Tetragonal KLaNb2Se6 from first principles

KLaNb2Se6 was built from KLaRu2O6 (P4/mmm; itself made from SrRuO3 by substitution) by replacing O by Se, then replacing Ru by Nb.

PBE: plane-wave DFT (VASP), gave the structure
SevenNet-l3i5: machine-learned potential, relaxed for itself

Computing times, on virtual CPUs of a shared server
Method | k-points | One run
PBE (VASP) | 7×7×3 | 2.2 min on 2 CPUs
SevenNet-l3i5 | n/a | under 1 s on 1 CPU
One run is the wall time to compute the 10-atom cell from scratch, at fixed geometry with those k-points, plus any analysis of its bands, orbitals and charges, which differs between methods.

A machine-learned potential finds that this structure, once disturbed, distorts and gains at least 118 meV per atom. The density of states is a broadened average over interpolated bands, and can be 20% or more from the value at the Fermi level itself.

{"space_group": "P4/mmm (No. 123)", "abc_angstrom": [5.098, 5.098, 10.121], "angles": [90, 90, 90], "sites": [["Se", "1a", 0, 0, 0], ["Se", "4i", 0, 0.5, 0.274], ["Se", "1b", 0, 0, 0.5], ["K", "1c", 0.5, 0.5, 0], ["Nb", "2g", 0, 0, 0.2468], ["La", "1d", 0.5, 0.5, 0.5]]}

Formation energy (eV/atom): PBE gives −0.979, SevenNet-l3i5 gives −0.975
Volume per atom (Å³): PBE gives 26.30, SevenNet-l3i5 gives 26.97
Density of states at E_F (states/eV per atom): PBE gives 0.50

It has no band gap in PBE, and the states at the Fermi level are mainly Nb d.

At 0 K, SevenNet-l3i5 finds it unstable, with imaginary vibration at the zone centre (down to 78i cm⁻¹).